Crystal record: Ba2Ca2Au4BiSb3 (Cm)

This crystal was built from BaCaAu2Sb2 (P-3m1) by replacing 25% of the Sb by Bi in an ordered pattern.

Method
Structure relaxed by r2SCAN in the program VASP. Relaxed separately: PBEsol (VASP) and the machine-learned potential SevenNet-0.

Computing times, on virtual CPUs of a shared Intel Xeon server
Method | k-points | One run
r2SCAN (VASP) | 7×7×7 | not given
r2SCAN (GPAW) | 7×7×7 | 1.8 h on 8 CPUs
PBEsol (VASP) | 7×7×7 | not given
HSE06 (VASP) | 3×3×3 | not given
SevenNet-0 | n/a | under 1 s on 1 CPU
One run is the wall time to compute the 12-atom cell from scratch, at fixed geometry with those k-points, plus any analysis of its bands, orbitals and charges, which differs between methods. Semilocal runs correct the energies, forces and stresses of HSE06 (VASP) for a coarse k-mesh, and a single run's time leaves them out.

Structure
The crystal is monoclinic (Cm). Its primitive cell in POSCAR format:
Ba2Ca2Au4BiSb3
1.0
-2.3754 4.1143 0
-7.1319 -4.1176 -0.0014
4.755 0.0024 8.772
Ca Bi Sb Ba Au
2 1 3 2 4
Direct
0.2497 0.2509 0.4994
0.7497 0.7489 0.4995
0.8697 0.2049 0.7393
0.369 0.6999 0.7381
0.1333 0.8003 0.2667
0.6326 0.2992 0.2653
0.0004 0.9987 0.0009
0.5017 0.5036 0.0035
0.645 0.9786 0.2901
0.1433 0.4768 0.2867
0.3525 0.0089 0.7049
0.8529 0.5293 0.7058

Stability
At 0 K, SevenNet-0 finds no imaginary vibration in a supercell of 48 atoms.

Properties
Method | Formation energy (eV/atom) | Volume per atom (Å³) | Bulk modulus (GPa)
r2SCAN | −0.970 | 28.60 | n/a
PBEsol | −0.853 | 27.19 | n/a
SevenNet-0 | −0.859 | 29.44 | 40

It has no band gap in r2SCAN. It has none in HSE06 either.